Relaxed structures: Ti2CSn

A uniaxial stress strained Ti2CSn along [0001]. Positive strain is tensile. Indices refer to the conventional cell of the ordered crystal (P63/mmc). The atoms and the rest of the lattice relaxed, so that the only stress is the imposed one.

Ti2CSn (P63/mmc), relaxed in LDA (VASP):
{"group": "P6_3/mmc", "cell": {"a": 3.122, "c": 13.522}, "sites": [["C", "2a", 0, 0, 0], ["Sn", "2d", "1/3", "2/3", 0.75], ["Ti", "4f", "1/3", "2/3", 0.0812]]}

Ti2CSn (P63/mmc), -2% uniaxial strain along [0001], relaxed in PBEsol (our DFT code):
{"group": "P6_3/mmc", "cell": {"a": 3.154, "c": 13.359}, "sites": [["C", "2a", 0, 0, 0], ["Sn", "2d", "1/3", "2/3", 0.75], ["Ti", "4f", "1/3", "2/3", 0.0816]]}

Ti2CSn (P63/mmc), -2% uniaxial strain along [0001], relaxed in LDA (VASP):
{"group": "P6_3/mmc", "cell": {"a": 3.137, "c": 13.252}, "sites": [["C", "2a", 0, 0, 0], ["Sn", "2d", "1/3", "2/3", 0.75], ["Ti", "4f", "1/3", "2/3", 0.0817]]}

Ti2CSn (P63/mmc), -2% uniaxial strain along [0001], relaxed in r2SCAN (our DFT code):
{"group": "P6_3/mmc", "cell": {"a": 3.18, "c": 13.442}, "sites": [["C", "2a", 0, 0, 0], ["Sn", "2d", "1/3", "2/3", 0.75], ["Ti", "4f", "1/3", "2/3", 0.0815]]}

Ti2CSn (P63/mmc), -1% uniaxial strain along [0001], relaxed in PBEsol (our DFT code):
{"group": "P6_3/mmc", "cell": {"a": 3.146, "c": 13.495}, "sites": [["C", "2a", 0, 0, 0], ["Sn", "2d", "1/3", "2/3", 0.75], ["Ti", "4f", "1/3", "2/3", 0.0813]]}

Ti2CSn (P63/mmc), -1% uniaxial strain along [0001], relaxed in LDA (VASP):
{"group": "P6_3/mmc", "cell": {"a": 3.129, "c": 13.387}, "sites": [["C", "2a", 0, 0, 0], ["Sn", "2d", "1/3", "2/3", 0.75], ["Ti", "4f", "1/3", "2/3", 0.0815]]}

Ti2CSn (P63/mmc), -1% uniaxial strain along [0001], relaxed in r2SCAN (our DFT code):
{"group": "P6_3/mmc", "cell": {"a": 3.173, "c": 13.579}, "sites": [["C", "2a", 0, 0, 0], ["Sn", "2d", "1/3", "2/3", 0.75], ["Ti", "4f", "1/3", "2/3", 0.0812]]}

Ti2CSn (P63/mmc), +1% uniaxial strain along [0001], relaxed in PBEsol (our DFT code):
{"group": "P6_3/mmc", "cell": {"a": 3.133, "c": 13.768}, "sites": [["C", "2a", 0, 0, 0], ["Sn", "2d", "1/3", "2/3", 0.75], ["Ti", "4f", "1/3", "2/3", 0.0807]]}

Ti2CSn (P63/mmc), +1% uniaxial strain along [0001], relaxed in LDA (VASP):
{"group": "P6_3/mmc", "cell": {"a": 3.116, "c": 13.658}, "sites": [["C", "2a", 0, 0, 0], ["Sn", "2d", "1/3", "2/3", 0.75], ["Ti", "4f", "1/3", "2/3", 0.0809]]}

Ti2CSn (P63/mmc), +1% uniaxial strain along [0001], relaxed in r2SCAN (our DFT code):
{"group": "P6_3/mmc", "cell": {"a": 3.16, "c": 13.854}, "sites": [["C", "2a", 0, 0, 0], ["Sn", "2d", "1/3", "2/3", 0.75], ["Ti", "4f", "1/3", "2/3", 0.0806]]}

Ti2CSn (P63/mmc), +2% uniaxial strain along [0001], relaxed in PBEsol (our DFT code):
{"group": "P6_3/mmc", "cell": {"a": 3.127, "c": 13.904}, "sites": [["C", "2a", 0, 0, 0], ["Sn", "2d", "1/3", "2/3", 0.75], ["Ti", "4f", "1/3", "2/3", 0.0805]]}

Ti2CSn (P63/mmc), +2% uniaxial strain along [0001], relaxed in LDA (VASP):
{"group": "P6_3/mmc", "cell": {"a": 3.109, "c": 13.793}, "sites": [["C", "2a", 0, 0, 0], ["Sn", "2d", "1/3", "2/3", 0.75], ["Ti", "4f", "1/3", "2/3", 0.0806]]}

Ti2CSn (P63/mmc), +2% uniaxial strain along [0001], relaxed in r2SCAN (our DFT code):
{"group": "P6_3/mmc", "cell": {"a": 3.154, "c": 13.991}, "sites": [["C", "2a", 0, 0, 0], ["Sn", "2d", "1/3", "2/3", 0.75], ["Ti", "4f", "1/3", "2/3", 0.0803]]}

Ti2CSn (P63/mmc), +2% uniaxial strain along [0001], other dimensions held, relaxed in PBEsol (our DFT code):
{"group": "P6_3/mmc", "cell": {"a": 3.14, "c": 13.904}, "sites": [["C", "2a", 0, 0, 0], ["Sn", "2d", "1/3", "2/3", 0.75], ["Ti", "4f", "1/3", "2/3", 0.0802]]}

Ti2CSn (P63/mmc), +2% uniaxial strain along [0001], other dimensions held, relaxed in LDA (VASP):
{"group": "P6_3/mmc", "cell": {"a": 3.122, "c": 13.793}, "sites": [["C", "2a", 0, 0, 0], ["Sn", "2d", "1/3", "2/3", 0.75], ["Ti", "4f", "1/3", "2/3", 0.0804]]}

Ti2CSn (P63/mmc), +2% uniaxial strain along [0001], other dimensions held, relaxed in r2SCAN (our DFT code):
{"group": "P6_3/mmc", "cell": {"a": 3.166, "c": 13.991}, "sites": [["C", "2a", 0, 0, 0], ["Sn", "2d", "1/3", "2/3", 0.75], ["Ti", "4f", "1/3", "2/3", 0.0801]]}
